Computed properties of Ga2TaNbN4 (P-6m2)

This crystal was derived from Sc2TaNbN4 (P-6m2; itself made from ScTaN2 by substitution) by replacing Sc by Ga.

How was it computed?
PBE: plane-wave DFT (VASP), gave the structure
PET-OMat-S: machine-learned potential, relaxed for itself
TPSS: meta-GGA DFT (VASP), at the PBE geometry

Computing times, on virtual CPUs of a shared server
Method | k-points | One run
PBE (VASP) | 13×13×4 | 3.4 min on 1 CPU
TPSS (VASP) | 13×13×4 | 6.2 min on 2 CPUs
PET-OMat-S | n/a | under 1 s on 1 CPU
One run is the wall time to compute the 8-atom cell from scratch, at fixed geometry with those k-points, plus any analysis of its bands, orbitals and charges, which differs between methods.

Where are the atoms?
data_Ga2TaNbN4
_symmetry_space_group_name_H-M 'P-6m2'
_symmetry_Int_Tables_number 187
_cell_length_a 2.985
_cell_length_b 2.985
_cell_length_c 10.609
_cell_angle_alpha 90
_cell_angle_beta 90
_cell_angle_gamma 120
loop_
_atom_site_label
_atom_site_fract_x
_atom_site_fract_y
_atom_site_fract_z
N1 0.6667 0.3333 0.1341
N2 0.3333 0.6667 0.3666
Ga1 0 0 0.2511
Nb1 0.6667 0.3333 0.5
Ta1 0.3333 0.6667 0

Ta has 6 N at 2.23 Å; Nb has 6 N at 2.23 Å; Ga has 6 N at 2.12 Å.

What does the calculation predict?
Property | PBE | PET-OMat-S | TPSS
Band gap (eV) | 0.13 | n/a | 0.23
Formation energy (eV/atom) | −0.527 | −0.545 | n/a
Volume per atom (Å³) | 10.23 | 10.34 | n/a
Bulk modulus (GPa) | n/a | 263 | n/a

Local-orbital PBE in the program SIESTA disagrees on the formation energy, giving −0.726 eV/atom.

What is known of its stability?
At 0 K, PET-OMat-S finds no imaginary vibration in a supercell of 32 atoms.